Relaxed structures: PbCuO2

Biaxial strain was applied to PbCuO2 in the (001) plane. Positive strain is tensile. Indices refer to the conventional cell of the ordered crystal (P4/nmm). The atoms and the rest of the lattice relaxed, so that the only stress is the imposed one.

PbCuO2 (P4/nmm), -1.6% biaxial strain in the (001) plane, relaxed in rev-vdW-DF2 (VASP):
{"group": "P4/nmm", "origin": 2, "cell": {"a": 3.8, "c": 8.675}, "sites": [["Cu", "2c", 0.25, 0.25, 0.6363], ["O", "4f", 0.25, 0.75, 0.318], ["Pb", "2c", 0.25, 0.25, 0.1664]]}

PbCuO2 (P4/nmm), -0.8% biaxial strain in the (001) plane, relaxed in rev-vdW-DF2 (VASP):
{"group": "P4/nmm", "origin": 2, "cell": {"a": 3.831, "c": 8.608}, "sites": [["Cu", "2c", 0.25, 0.25, 0.6391], ["O", "4f", 0.25, 0.75, 0.3165], ["Pb", "2c", 0.25, 0.25, 0.1653]]}

PbCuO2 (P4/nmm), +0.8% biaxial strain in the (001) plane, relaxed in rev-vdW-DF2 (VASP):
{"group": "P4/nmm", "origin": 2, "cell": {"a": 3.893, "c": 8.475}, "sites": [["Cu", "2c", 0.25, 0.25, 0.6432], ["O", "4f", 0.25, 0.75, 0.3142], ["Pb", "2c", 0.25, 0.25, 0.1641]]}

PbCuO2 (P4/nmm), +1.6% biaxial strain in the (001) plane, relaxed in rev-vdW-DF2 (VASP):
{"group": "P4/nmm", "origin": 2, "cell": {"a": 3.924, "c": 8.418}, "sites": [["Cu", "2c", 0.25, 0.25, 0.6458], ["O", "4f", 0.25, 0.75, 0.3126], ["Pb", "2c", 0.25, 0.25, 0.1633]]}

PbCuO2 (P4/nmm), +1.6% biaxial strain in the (001) plane, other dimensions held, relaxed in rev-vdW-DF2 (VASP):
{"group": "P4/nmm", "origin": 2, "cell": {"a": 3.924, "c": 8.535}, "sites": [["Cu", "2c", 0.25, 0.25, 0.6462], ["O", "4f", 0.25, 0.75, 0.3128], ["Pb", "2c", 0.25, 0.25, 0.1653]]}
